Relaxed structures: NbPS

One point defect at a time was put into NbPS: P vacancy; S-on-P antisite; Li interstitial. The perfect cell has 30 atoms. Its lattice was held, and the atoms relaxed.

A neutral P vacancy in NbPS (Immm), 30-atom cell, relaxed in r2SCAN:
29
Lattice="-5.2453 -2.3551 5.9548 5.2453 2.3551 5.9548 -6.9937 4.7101 0" pbc="T T T"
Nb -3.547 2.321 1.513
S -3.479 -0.015 2.521
S -6.98 4.709 2.531
S -3.469 4.684 2.512
S -1.754 2.35 3.394
S -5.3 2.333 3.466
Nb -5.213 -0.031 4.456
Nb -1.737 0.011 4.476
Nb -5.243 4.717 4.487
Nb -1.747 4.719 4.488
P -3.461 -1.245 5.955
P -7.005 -0.935 5.955
P 0 1.142 5.955
P -10.454 1.217 5.955
P -3.531 1.241 5.955
P -6.997 3.431 5.955
P -0.031 3.445 5.955
P -3.491 3.506 5.955
P -3.488 6.016 5.955
Nb -1.737 0.011 7.433
Nb -5.243 4.717 7.422
Nb -1.747 4.719 7.422
Nb -5.213 -0.031 7.454
S -5.3 2.333 8.443
S -1.754 2.35 8.515
S -3.479 -0.015 9.389
S -6.98 4.709 9.379
S -3.469 4.684 9.397
Nb -3.547 2.321 10.397

A neutral S-on-P antisite in NbPS (Immm), 30-atom cell, relaxed in r2SCAN:
30
Lattice="-5.2453 -2.3551 5.9548 5.2453 2.3551 5.9548 -6.9937 4.7101 0" pbc="T T T"
Nb -3.51 2.342 1.454
S -3.507 -0.005 2.543
S 0.003 0.002 2.542
S -3.488 4.707 2.533
S -5.247 2.348 3.412
S -1.749 2.354 3.399
Nb -5.237 -0.018 4.498
Nb -1.749 0.024 4.49
Nb -5.241 4.721 4.489
Nb -1.747 4.714 4.484
P -3.491 -1.23 5.955
P -10.497 1.225 5.955
S -6.99 1.172 5.955
P -3.503 1.241 5.955
P 0.005 1.206 5.955
P 3.495 3.44 5.955
P -3.489 3.477 5.955
P -0.013 3.507 5.955
P -6.992 3.598 5.955
P -3.492 5.928 5.955
Nb -5.237 -0.018 7.411
Nb -1.749 0.024 7.42
Nb -5.241 4.721 7.42
Nb -1.747 4.714 7.425
S -5.247 2.348 8.498
S -1.749 2.354 8.51
S -3.507 -0.005 9.366
S 0.003 0.002 9.367
S -3.488 4.707 9.377
Nb -3.51 2.342 10.456

A neutral Li interstitial in NbPS (Immm), 30-atom cell, relaxed in r2SCAN:
31
Lattice="-5.2453 -2.3551 5.9548 5.2453 2.3551 5.9548 -6.9937 4.7101 0" pbc="T T T"
P -5.325 3.582 0.048
Nb -3.523 2.369 1.484
S -3.553 4.71 2.542
S -3.343 0.002 2.564
S -0.052 -0.01 2.584
S -5.308 2.308 3.401
S -1.803 2.366 3.441
Nb -5.275 4.677 4.49
Nb -1.831 4.744 4.49
Nb -5.302 0 4.599
Nb -1.795 -0.012 4.557
P -0.03 1.201 5.89
P -0.082 3.509 5.89
P -3.571 -1.241 5.99
P -7.033 1.241 5.99
P -3.569 1.232 5.978
P -7.027 3.483 6.003
P -3.553 3.469 5.952
P 3.456 3.479 5.978
P -3.553 5.951 5.952
Nb -1.835 -0.014 7.438
Nb -5.25 4.703 7.429
Nb -1.856 4.717 7.429
Nb -5.302 0 7.468
Li -0.056 2.355 7.849
S -5.306 2.365 8.539
S -2.015 2.353 8.519
S -3.556 -0.011 9.396
S -0.05 0.047 9.355
S -3.553 4.71 9.424
Nb -3.563 2.367 10.511

A neutral Li interstitial in NbPS (Immm), 30-atom cell, relaxed in PBE:
31
Lattice="-5.1891 -2.3642 5.9993 5.1891 2.3642 5.9993 -6.9189 4.7284 0" pbc="T T T"
P -5.268 3.599 0.052
Nb -3.484 2.374 1.507
S -3.288 0.004 2.578
S -0.052 -0.01 2.594
S -3.515 4.728 2.554
S -5.252 2.317 3.437
S -1.784 2.376 3.475
Nb -5.218 4.693 4.511
Nb -1.812 4.764 4.511
Nb -5.245 0 4.62
Nb -1.774 -0.017 4.585
P -0.029 1.21 5.93
P -0.083 3.518 5.93
P -3.532 -1.248 6.035
P -6.958 1.248 6.035
P -3.53 1.239 6.022
P -3.516 3.482 5.997
P 3.419 3.49 6.022
P -3.515 5.975 5.997
P -6.951 3.494 6.051
Nb -5.245 0 7.534
Nb -1.817 -0.009 7.507
Nb -5.192 4.723 7.497
Nb -1.838 4.733 7.497
Li -0.056 2.364 7.893
S -5.249 2.375 8.593
S -2.013 2.36 8.577
S -0.049 0.047 9.436
S -3.516 -0.011 9.475
S -3.515 4.728 9.499
Nb -3.526 2.381 10.585
